Relaxed structures: Ga5PAs2Sb2

The amount of Pb in Ga5PAs2Sb2 was varied, by putting it in place of one Ga atom (next to 1 As and 3 Sb) in cells of 20 and 10 atoms. In each cell the atoms and the lattice relaxed.

Ga5PAs2Sb2 (Imm2), relaxed in revTPSS (VASP):
{"group": "Imm2", "cell": {"a": 4.116, "b": 20.618, "c": 5.774}, "sites": [["As", "4d", 0, 0.0922, 0.751], ["Ga", "2a", 0, 0, 0.0253], ["Ga", "4d", 0, 0.1932, 0.9754], ["Ga", "4d", 0, 0.4097, 0.0097], ["P", "2b", 0, 0.5, 0.753], ["Sb", "4d", 0, 0.3041, 0.7497]]}

Pb substituting for Ga (next to 1 As and 3 Sb) in Ga5PAs2Sb2 (Imm2), 10% Pb, relaxed in PBE (VASP):
20
Lattice="4.2038 0.0013 -5.9138 4.201 -0.0008 5.9118 2.0999 -10.6895 2.9578" pbc="T T T"
As 4.21 -1.99 -4.415
Pb 6.311 -6.528 -2.801
P 2.092 -0.042 -1.484
As 6.307 -8.944 -1.41
Sb 6.31 -3.925 -1.397
Ga 4.199 -0.005 -0.142
Ga 4.19 -8.847 -0.043
Ga 4.18 -4.064 0.137
Ga 8.427 -4.088 0.157
Sb 4.381 -6.501 1.315
Sb 8.229 -6.497 1.33
P 8.412 -10.665 1.487
As 4.194 -1.949 1.485
Ga 6.3 -1.938 2.912
Ga 2.101 -1.81 2.895
Ga 6.299 -6.577 3.133
As 6.298 -8.727 4.427
Sb 6.295 -4.201 4.422
Ga 4.202 -0.093 5.76
Ga 4.212 -8.812 5.877

Pb substituting for Ga (next to 1 As and 3 Sb) in Ga5PAs2Sb2 (Imm2), 10% Pb, relaxed in revTPSS (VASP):
20
Lattice="4.1357 0.0027 -5.8041 4.1436 -0.004 5.8098 2.0735 -10.5966 2.9109" pbc="T T T"
As 4.157 -1.977 -4.332
Pb 6.208 -6.465 -2.681
P 2.062 -0.049 -1.465
As 6.229 -8.907 -1.364
Sb 6.214 -3.842 -1.357
Ga 4.132 -0.003 -0.137
Ga 4.133 -8.772 -0.046
Ga 4.098 -4.034 0.141
Ga 8.307 -4.059 0.171
Sb 4.292 -6.448 1.284
Sb 8.117 -6.44 1.311
P 8.299 -10.554 1.49
As 4.129 -1.929 1.453
Ga 6.211 -1.936 2.847
Ga 2.078 -1.762 2.846
Ga 6.191 -6.531 3.071
As 6.212 -8.654 4.349
Sb 6.198 -4.178 4.326
Ga 4.156 -0.113 5.662
Ga 4.17 -8.73 5.785

Pb substituting for Ga (next to 1 As and 3 Sb) in Ga5PAs2Sb2 (Imm2), 20% Pb, relaxed in PBE (VASP):
10
Lattice="-4.2028 0 0 0 0.0159 -5.9153 2.1014 -11.0377 -2.9297" pbc="T T T"
As -2.101 -9.264 -7.302
Ga 0 -9.194 -5.91
Ga 0 -4.129 -5.752
Sb 0 -6.693 -4.784
As 0 -2.02 -4.394
Ga -2.101 -1.858 -2.982
Pb -2.101 -6.763 -2.749
Sb -2.101 -4.045 -1.429
P -2.101 -0.006 -1.439
Ga 0 -0.112 -0.116

Pb substituting for Ga (next to 1 As and 3 Sb) in Ga5PAs2Sb2 (Imm2), 20% Pb, relaxed in revTPSS (VASP):
10
Lattice="-4.0165 0 0 0 0.0199 -5.7042 2.0082 -11.3184 -2.8185" pbc="T T T"
As -2.008 -9.55 -7.077
Ga 0 -9.461 -5.68
Ga 0 -4.219 -5.495
Sb 0 -6.85 -4.758
P 0 -11.306 -4.189
As 0 -2.084 -4.241
Ga -2.008 -1.844 -2.832
Pb -2.008 -6.929 -2.532
Sb -2.008 -4.092 -1.462
Ga 0 -0.171 -0.068
